Monoclinic Al3InGa2Se4S2 from first principles

This crystal was derived from In2GaSe2S (Cm; itself made from InSe by substitution) by replacing 75% of the In by Al in an ordered pattern.

The geometry is from PBE+D3(BJ) (VASP, 450 eV cutoff) under symmetry constraints. Single-point runs followed with the hybrid HSE06@PBE (GPAW). Values from the machine-learned potential PET-OMat-S+D3(BJ) follow a separate relaxation.

Computing times, on virtual CPUs of a shared server
Method | k-points | One run
PBE+D3(BJ) (VASP) | 6×3×6 | not given
HSE06@PBE (GPAW) | 4×2×4 | 7.5 min on 4 CPUs
PET-OMat-S+D3(BJ) | n/a | under 1 s on 1 CPU
One run is the wall time to compute the 12-atom cell from scratch, at fixed geometry with those k-points, plus any analysis of its bands, orbitals and charges, which differs between methods.

The formation energy's elemental references include the S8 molecule.

data_Al3InGa2Se4S2
_symmetry_space_group_name_H-M 'Cm'
_symmetry_Int_Tables_number 8
_cell_length_a 19.351
_cell_length_b 3.726
_cell_length_c 9.163
_cell_angle_alpha 90
_cell_angle_beta 118.12
_cell_angle_gamma 90
loop_
_atom_site_label
_atom_site_fract_x
_atom_site_fract_y
_atom_site_fract_z
S1 0.5558 0 0.6458
S2 0.2109 0 0.9684
Ga1 0.7399 0 0.1486
Ga2 0.6715 0 0.3176
Se1 0.4158 0 0.9701
Se2 0.082 0 0.2883
Se3 0.7424 0 0.6281
Se4 0.8832 0 0.2742
Al1 0.0761 0 0.8136
Al2 0.0024 0 0.9853
In1 0.4047 0 0.4959
Al3 0.3308 0 0.6756

At 0 K, PET-OMat-S+D3(BJ) finds no imaginary vibration in a supercell of 48 atoms. Its PBE+D3(BJ) energy of mixing from In2GaSe2S and Al2GaSe2S in the Cm structure is −4 meV/atom.

Property | PBE+D3(BJ) | HSE06@PBE | PET-OMat-S+D3(BJ)
Band gap (eV) | 1.25 | 1.90 | n/a
Formation energy (eV/atom) | −0.653 | n/a | −0.654
Volume per atom (Å³) | 24.28 | n/a | 24.32
Bulk modulus (GPa) | n/a | n/a | 30

In PBE+D3(BJ) the gap is indirect; the valence edge is mainly Se p and S p.